Fe3Pd3Pt2 (Pmmm)

This crystal was built from Fe3Pd3Ni2 (Pmmm) by replacing Ni by Pt.

VASP relaxed the cell in PBEsol, with PBE PAW potentials (Fe, Pd, Pt), a 500 eV cutoff, Gaussian smearing of 0.1 eV. That geometry also served for TPSS (VASP). A copy was also relaxed with the machine-learned potential SevenNet-0.

Computing times, on virtual CPUs of a shared Intel Xeon server
Method | k-points | One run
PBEsol (VASP) | 11×11×5 | not given
TPSS (VASP) | 11×11×5 | not given
SevenNet-0 | n/a | under 1 s on 1 CPU
PBEsol+DMFT (w2dynamics) | 10×10×6 | 14 min on 16 CPUs
One run is the wall time to compute the 8-atom cell from scratch, at fixed geometry with those k-points, plus any analysis of its bands, orbitals and charges, which differs between methods. DMFT's k-points and times are for primitive cells, which can have fewer atoms, and one run covers its bands and all the iterations of its loop.

The anisotropy is the energy with the spins across an axis, as a mean over such directions, less that with them along it. Here that axis is the orthorhombic axis of 7.54 Å. It is the spin-orbit part alone, with no dipolar or shape energy, for a perfectly ordered crystal at 0 K, from the magnetic force theorem on a finer k-mesh than the one listed (in the first method, 17×17×9). In tests on 17 metals, PBEsol gave the measured sign for 16, but came within a factor of two for only 10. Bulk Fe3Pd3Pt2 was computed with parallel spins. At its relaxed geometry under PBEsol, one antiparallel start ends within 15 meV per magnetic atom, so the true order is left open.

Orthorhombic, Pmmm (No. 47), with a = 3.802 Å, b = 3.821 Å, c = 7.541 Å
Fe 1a (0, 0, 0), 1c (0, 0, 1/2), 1f (1/2, 1/2, 0)
Pt 2s (1/2, 0, 0.240)
Pd 1h (1/2, 1/2, 1/2), 2r (0, 1/2, 0.242)

Property | PBEsol | SevenNet-0 | TPSS
Formation energy (eV/atom) | −0.128 | −0.120 | n/a
Spin moment per atom (μB) | 1.34 | n/a | 1.37
Volume per atom (Å³) | 13.69 | 14.17 | n/a
Magnetocrystalline anisotropy (positive for an easy axis), in meV/atom | 0.420 | n/a | n/a

It has no band gap in PBEsol, and the states at the Fermi level are mainly Fe d and Pd d. LDA in the program GPAW has no result, as it didn't converge within the allowed steps. Dynamical mean-field theory (PBEsol+DMFT in w2dynamics; U = 6.6 eV and J = 0.82 eV on Fe d; U = 5.1 eV and J = 0.7 eV on Pd d) describes the paramagnet at 600 K. Such results depend on U and J. The paramagnet is a bad metal, in which d electrons of Fe scatter too strongly to form quasiparticles, so it has no mass enhancement. It has unscreened d moments of up to 2.8 μB.

At 0 K, SevenNet-0 finds it unstable, with imaginary vibration at the zone centre (down to 60i cm⁻¹).